Relaxed structures: Ru4Pt3

One point defect at a time was put into Ru4Pt3: Ru vacancy (site 2 of 2); Pt-on-Ru antisite (site 2 of 2); Ru-on-Pt antisite (next to 8 Pt and 4 Ru). The perfect cell has 35 atoms. Its lattice was held, and the atoms relaxed.

A neutral Ru vacancy (site 2 of 2) in Ru4Pt3 (I4/mmm), 35-atom cell, relaxed in r2SCAN:
{"group": "I4", "cell": {"a": 6.056, "c": 27.23}, "sites": [["Pt", "2a", 0, 0, 0.0892], ["Pt", "2a", 0, 0, 0.5109], ["Pt", "2a", 0, 0, 0.7998], ["Pt", "8c", 0.096, 0.3004, 0.5899], ["Pt", "8c", 0.0992, 0.2982, 0.2988], ["Pt", "8c", 0.1012, 0.2998, 0.0115], ["Ru", "2a", 0, 0, 0.3728], ["Ru", "2a", 0, 0, 0.6619], ["Ru", "2a", 0, 0, 0.9382], ["Ru", "8c", 0.0975, 0.2896, 0.1632], ["Ru", "8c", 0.0987, 0.3004, 0.7255], ["Ru", "8c", 0.0994, 0.2993, 0.8737], ["Ru", "8c", 0.1009, 0.2989, 0.4377]]}

A neutral Ru vacancy (site 2 of 2) in Ru4Pt3 (I4/mmm), 35-atom cell, relaxed in PBEsol:
{"group": "I4", "cell": {"a": 6.028, "c": 27.06}, "sites": [["Pt", "2a", 0, 0, 0.0892], ["Pt", "2a", 0, 0, 0.5112], ["Pt", "2a", 0, 0, 0.7998], ["Pt", "8c", 0.0965, 0.3004, 0.5897], ["Pt", "8c", 0.0991, 0.2983, 0.2988], ["Pt", "8c", 0.101, 0.2998, 0.0117], ["Ru", "2a", 0, 0, 0.3727], ["Ru", "2a", 0, 0, 0.6616], ["Ru", "2a", 0, 0, 0.9385], ["Ru", "8c", 0.0975, 0.2915, 0.1628], ["Ru", "8c", 0.099, 0.2997, 0.7258], ["Ru", "8c", 0.0993, 0.2995, 0.8735], ["Ru", "8c", 0.1009, 0.299, 0.438]]}

A neutral Pt-on-Ru antisite (site 2 of 2) in Ru4Pt3 (I4/mmm), 35-atom cell, relaxed in r2SCAN:
{"group": "I4", "cell": {"a": 6.056, "c": 27.23}, "sites": [["Pt", "2a", 0, 0, 0.0885], ["Pt", "2a", 0, 0, 0.2267], ["Pt", "2a", 0, 0, 0.5113], ["Pt", "2a", 0, 0, 0.8], ["Pt", "8c", 0.0987, 0.3004, 0.5887], ["Pt", "8c", 0.1006, 0.2998, 0.0113], ["Pt", "8c", 0.1009, 0.3016, 0.3006], ["Ru", "2a", 0, 0, 0.3744], ["Ru", "2a", 0, 0, 0.6615], ["Ru", "2a", 0, 0, 0.9385], ["Ru", "8c", 0.0968, 0.2961, 0.7254], ["Ru", "8c", 0.0987, 0.3001, 0.8746], ["Ru", "8c", 0.0996, 0.299, 0.4383], ["Ru", "8c", 0.1009, 0.3044, 0.1608]]}

A neutral Pt-on-Ru antisite (site 2 of 2) in Ru4Pt3 (I4/mmm), 35-atom cell, relaxed in PBEsol:
{"group": "I4", "cell": {"a": 6.028, "c": 27.06}, "sites": [["Pt", "2a", 0, 0, 0.0884], ["Pt", "2a", 0, 0, 0.2267], ["Pt", "2a", 0, 0, 0.5114], ["Pt", "2a", 0, 0, 0.8], ["Pt", "8c", 0.0989, 0.3003, 0.5886], ["Pt", "8c", 0.1005, 0.2999, 0.0114], ["Pt", "8c", 0.1008, 0.3016, 0.3006], ["Ru", "2a", 0, 0, 0.3742], ["Ru", "2a", 0, 0, 0.6613], ["Ru", "2a", 0, 0, 0.9388], ["Ru", "8c", 0.0968, 0.2965, 0.7256], ["Ru", "8c", 0.0988, 0.3001, 0.8744], ["Ru", "8c", 0.0997, 0.2991, 0.4386], ["Ru", "8c", 0.1009, 0.3041, 0.1606]]}

A neutral Ru-on-Pt antisite (next to 8 Pt and 4 Ru) in Ru4Pt3 (I4/mmm), 35-atom cell, relaxed in r2SCAN:
{"group": "I4", "cell": {"a": 6.056, "c": 27.23}, "sites": [["Pt", "2a", 0, 0, 0.5116], ["Pt", "2a", 0, 0, 0.7997], ["Pt", "8c", 0.0987, 0.2984, 0.0123], ["Pt", "8c", 0.1003, 0.3001, 0.2998], ["Pt", "8c", 0.1032, 0.3007, 0.5886], ["Ru", "2a", 0, 0, 0.0903], ["Ru", "2a", 0, 0, 0.2257], ["Ru", "2a", 0, 0, 0.3747], ["Ru", "2a", 0, 0, 0.6609], ["Ru", "2a", 0, 0, 0.9383], ["Ru", "8c", 0.098, 0.2923, 0.1606], ["Ru", "8c", 0.1003, 0.3005, 0.8745], ["Ru", "8c", 0.1008, 0.2988, 0.7255], ["Ru", "8c", 0.1011, 0.3001, 0.4384]]}

A neutral Ru-on-Pt antisite (next to 8 Pt and 4 Ru) in Ru4Pt3 (I4/mmm), 35-atom cell, relaxed in PBEsol:
{"group": "I4", "cell": {"a": 6.028, "c": 27.06}, "sites": [["Pt", "2a", 0, 0, 0.5117], ["Pt", "2a", 0, 0, 0.7998], ["Pt", "8c", 0.0989, 0.2985, 0.0124], ["Pt", "8c", 0.1003, 0.3001, 0.2998], ["Pt", "8c", 0.1032, 0.3008, 0.5885], ["Ru", "2a", 0, 0, 0.0898], ["Ru", "2a", 0, 0, 0.2258], ["Ru", "2a", 0, 0, 0.3745], ["Ru", "2a", 0, 0, 0.6607], ["Ru", "2a", 0, 0, 0.9386], ["Ru", "8c", 0.0982, 0.2933, 0.1603], ["Ru", "8c", 0.1002, 0.3004, 0.8743], ["Ru", "8c", 0.1008, 0.2989, 0.7257], ["Ru", "8c", 0.101, 0.3001, 0.4388]]}
